Relaxed structures: Bi2Sb4Te9

Sheets with different numbers of (001) layers were taken from layered Bi2Sb4Te9, stacked as in the bulk. Indices refer to the conventional cell of the ordered crystal (C2/m). On the hexagonal axes of the simpler crystal in which Sb and Bi aren't told apart, (001) is of the type {0001}. Each sheet stands free in vacuum, and its atoms and in-plane lattice relaxed.

Bi2Sb4Te9 (C2/m), relaxed in PBE+D3(BJ) (VASP):
{"group": "C2/m", "cell": {"a": 22.411, "b": 4.309, "c": 11.176, "beta": 116.45}, "sites": [["Bi", "4i", 0.2333, 0, 0.801], ["Sb", "4i", 0.0663, 0.5, 0.8032], ["Sb", "4i", 0.098, 0, 0.1981], ["Te", "2b", 0, 0.5, 0], ["Te", "4i", 0.0254, 0, 0.3668], ["Te", "4i", 0.1354, 0.5, 0.6276], ["Te", "4i", 0.1644, 0, 0.9992], ["Te", "4i", 0.1903, 0.5, 0.3711]]}

A sheet of Bi2Sb4Te9 (C2/m), 2 layers, relaxed in PBE+D3(BJ) (VASP):
30
Lattice="4.2871 0 0 -2.1436 11.1576 0 0 0 30.4604" pbc="T T F"
Te 2.144 4.865 6.428
Te 0 1.236 6.496
Te 0 8.777 6.488
Sb 2.144 2.457 8.183
Bi 0 6.185 8.169
Sb 2.144 9.954 8.209
Te 2.144 0.014 10.198
Te 0 3.675 10.168
Te 2.144 7.478 10.193
Sb 0 1.201 12.18
Bi 2.144 4.957 12.183
Sb 0 8.697 12.159
Te 2.144 2.405 13.921
Te 0 6.286 13.929
Te 2.144 9.903 13.873
Te 0 3.796 16.539
Te 0 11.073 16.532
Te 2.144 7.456 16.587
Bi 0 1.244 18.278
Sb 2.144 5 18.28
Sb 0 8.662 18.301
Te 2.144 2.527 20.292
Te 0 6.188 20.263
Te 2.144 9.881 20.267
Bi 2.144 0.017 22.291
Sb 0 3.744 22.278
Sb 2.144 7.404 22.251
Te 0 1.336 24.032
Te 2.144 4.965 23.965
Te 0 8.582 23.973
